Relaxed structures: SiGe

One point defect at a time was put into SiGe: Ge vacancy; Si-on-Ge antisite. The perfect cell has 64 atoms. Its lattice was held, and the atoms relaxed.

A neutral Ge vacancy in SiGe (P4122), 64-atom cell, relaxed in r2SCAN:
{"group": "C2", "cell": {"a": 24.827, "b": 11.104, "c": 11.104, "beta": 116.57}, "sites": [["Ge", "2a", 0, 0.2476, 0], ["Ge", "2a", 0, 0.7467, 0], ["Ge", "2b", 0, 0.7474, 0.5], ["Ge", "4c", 0.0497, 0.3485, 0.4223], ["Ge", "4c", 0.0619, 0.8784, 0.4358], ["Ge", "4c", 0.0628, 0.8748, 0.9334], ["Ge", "4c", 0.0635, 0.378, 0.94], ["Ge", "4c", 0.1181, 0.4891, 0.6143], ["Ge", "4c", 0.1187, 0.0164, 0.6221], ["Ge", "4c", 0.1262, 0.0017, 0.1236], ["Ge", "4c", 0.1264, 0.5041, 0.1293], ["Ge", "4c", 0.1844, 0.8815, 0.8119], ["Ge", "4c", 0.1861, 0.3752, 0.8136], ["Ge", "4c", 0.1877, 0.8742, 0.3152], ["Ge", "4c", 0.1885, 0.3734, 0.3178], ["Ge", "4c", 0.2462, 0.7471, 0.7454], ["Ge", "4c", 0.2491, 0.2477, 0.7492], ["Si", "4c", 0.0003, 0.4993, 0.7507], ["Si", "4c", 0.0005, 0.0058, 0.2492], ["Si", "4c", 0.0537, 0.1465, 0.6863], ["Si", "4c", 0.0619, 0.6219, 0.6881], ["Si", "4c", 0.0628, 0.6248, 0.1923], ["Si", "4c", 0.0636, 0.1231, 0.1871], ["Si", "4c", 0.1236, 0.2459, 0.3724], ["Si", "4c", 0.1244, 0.7489, 0.3761], ["Si", "4c", 0.1246, 0.7463, 0.8725], ["Si", "4c", 0.1246, 0.2499, 0.878], ["Si", "4c", 0.184, 0.6186, 0.5562], ["Si", "4c", 0.1862, 0.1259, 0.5588], ["Si", "4c", 0.1877, 0.6262, 0.0605], ["Si", "4c", 0.189, 0.1267, 0.0613], ["Si", "4c", 0.2496, 0.5035, 0.9995], ["Si", "4c", 0.2496, 0.0024, 0.4997]]}

A neutral Ge vacancy in SiGe (P4122), 64-atom cell, relaxed in PBEsol:
{"group": "C2", "cell": {"a": 24.792, "b": 11.084, "c": 11.084, "beta": 116.56}, "sites": [["Ge", "2a", 0, 0.4973, 0], ["Ge", "2b", 0, 0.4962, 0.5], ["Ge", "2b", 0, 0.9977, 0.5], ["Ge", "4c", 0.0475, 0.0981, 0.9321], ["Ge", "4c", 0.0622, 0.6278, 0.9359], ["Ge", "4c", 0.0627, 0.6256, 0.4329], ["Ge", "4c", 0.063, 0.1272, 0.4371], ["Ge", "4c", 0.1188, 0.2412, 0.1148], ["Ge", "4c", 0.1198, 0.7642, 0.123], ["Ge", "4c", 0.1257, 0.7527, 0.6242], ["Ge", "4c", 0.1259, 0.2534, 0.628], ["Ge", "4c", 0.1855, 0.6303, 0.3122], ["Ge", "4c", 0.1861, 0.1256, 0.3136], ["Ge", "4c", 0.1872, 0.1234, 0.8185], ["Ge", "4c", 0.1876, 0.6244, 0.8152], ["Ge", "4c", 0.2478, 0.497, 0.2465], ["Ge", "4c", 0.2491, 0.9976, 0.2494], ["Si", "4c", 0, 0.2486, 0.7528], ["Si", "4c", 0.0002, 0.7566, 0.7516], ["Si", "4c", 0.0531, 0.8957, 0.1773], ["Si", "4c", 0.0622, 0.3729, 0.1887], ["Si", "4c", 0.0627, 0.3739, 0.6931], ["Si", "4c", 0.063, 0.8743, 0.689], ["Si", "4c", 0.122, 0.9975, 0.8756], ["Si", "4c", 0.1234, 0.9982, 0.3733], ["Si", "4c", 0.1246, 0.4983, 0.8763], ["Si", "4c", 0.125, 0.497, 0.373], ["Si", "4c", 0.1848, 0.3696, 0.0575], ["Si", "4c", 0.1862, 0.8757, 0.0587], ["Si", "4c", 0.1876, 0.3761, 0.5604], ["Si", "4c", 0.188, 0.8766, 0.5594], ["Si", "4c", 0.2497, 0.2537, 0.4995], ["Si", "4c", 0.2497, 0.7527, 0.9997]]}

A neutral Si-on-Ge antisite in SiGe (P4122), 64-atom cell, relaxed in r2SCAN:
{"group": "C2", "cell": {"a": 24.827, "b": 11.104, "c": 11.104, "beta": 116.57}, "sites": [["Ge", "2a", 0, 0.2472, 0], ["Ge", "2a", 0, 0.7472, 0], ["Ge", "2b", 0, 0.7472, 0.5], ["Ge", "4c", 0.0615, 0.373, 0.4357], ["Ge", "4c", 0.0625, 0.8753, 0.9344], ["Ge", "4c", 0.0625, 0.3751, 0.9347], ["Ge", "4c", 0.0625, 0.8749, 0.4347], ["Ge", "4c", 0.1247, 0.0033, 0.6246], ["Ge", "4c", 0.1247, 0.5022, 0.6247], ["Ge", "4c", 0.125, 0.0028, 0.125], ["Ge", "4c", 0.125, 0.5027, 0.1251], ["Ge", "4c", 0.1874, 0.8754, 0.8149], ["Ge", "4c", 0.1874, 0.3749, 0.3155], ["Ge", "4c", 0.1875, 0.8749, 0.3152], ["Ge", "4c", 0.1875, 0.3751, 0.8153], ["Ge", "4c", 0.2499, 0.2472, 0.75], ["Ge", "4c", 0.25, 0.2472, 0.25], ["Si", "2b", 0, 0.2475, 0.5], ["Si", "4c", 0, 0.502, 0.2505], ["Si", "4c", 0.0001, 0.003, 0.2505], ["Si", "4c", 0.0615, 0.1268, 0.6872], ["Si", "4c", 0.0625, 0.6249, 0.6901], ["Si", "4c", 0.0625, 0.125, 0.1901], ["Si", "4c", 0.0625, 0.6247, 0.1904], ["Si", "4c", 0.1247, 0.2476, 0.8741], ["Si", "4c", 0.1247, 0.2474, 0.3753], ["Si", "4c", 0.125, 0.7475, 0.8749], ["Si", "4c", 0.125, 0.7474, 0.3751], ["Si", "4c", 0.1873, 0.1252, 0.0594], ["Si", "4c", 0.1874, 0.6246, 0.5599], ["Si", "4c", 0.1875, 0.125, 0.5599], ["Si", "4c", 0.1875, 0.6251, 0.06], ["Si", "4c", 0.25, 0.0027, 0.9999], ["Si", "4c", 0.25, 0.5025, 0.5001]]}

A neutral Si-on-Ge antisite in SiGe (P4122), 64-atom cell, relaxed in PBEsol:
{"group": "C2", "cell": {"a": 24.792, "b": 11.084, "c": 11.084, "beta": 116.56}, "sites": [["Ge", "2a", 0, 0.4971, 0], ["Ge", "2b", 0, 0.4971, 0.5], ["Ge", "2b", 0, 0.9971, 0.5], ["Ge", "4c", 0.0615, 0.1229, 0.9356], ["Ge", "4c", 0.0625, 0.1251, 0.4346], ["Ge", "4c", 0.0625, 0.6253, 0.4343], ["Ge", "4c", 0.0625, 0.6249, 0.9345], ["Ge", "4c", 0.1247, 0.7535, 0.1246], ["Ge", "4c", 0.1247, 0.2523, 0.1247], ["Ge", "4c", 0.125, 0.753, 0.625], ["Ge", "4c", 0.125, 0.2528, 0.6251], ["Ge", "4c", 0.1873, 0.6254, 0.315], ["Ge", "4c", 0.1874, 0.1248, 0.8157], ["Ge", "4c", 0.1875, 0.1251, 0.3155], ["Ge", "4c", 0.1875, 0.6249, 0.8153], ["Ge", "4c", 0.2499, 0.9971, 0.2499], ["Ge", "4c", 0.25, 0.9971, 0.75], ["Si", "2a", 0, 0.9973, 0], ["Si", "4c", 0, 0.2521, 0.7506], ["Si", "4c", 0, 0.7532, 0.7506], ["Si", "4c", 0.0615, 0.8769, 0.1872], ["Si", "4c", 0.0625, 0.3749, 0.1902], ["Si", "4c", 0.0625, 0.875, 0.6902], ["Si", "4c", 0.0625, 0.3747, 0.6905], ["Si", "4c", 0.1247, 0.9974, 0.374], ["Si", "4c", 0.1247, 0.9973, 0.8753], ["Si", "4c", 0.125, 0.4974, 0.3749], ["Si", "4c", 0.125, 0.4972, 0.8751], ["Si", "4c", 0.1873, 0.8752, 0.5592], ["Si", "4c", 0.1874, 0.3746, 0.0598], ["Si", "4c", 0.1875, 0.875, 0.0597], ["Si", "4c", 0.1875, 0.3751, 0.5598], ["Si", "4c", 0.25, 0.7528, 0.4999], ["Si", "4c", 0.25, 0.2526, 0.0001]]}
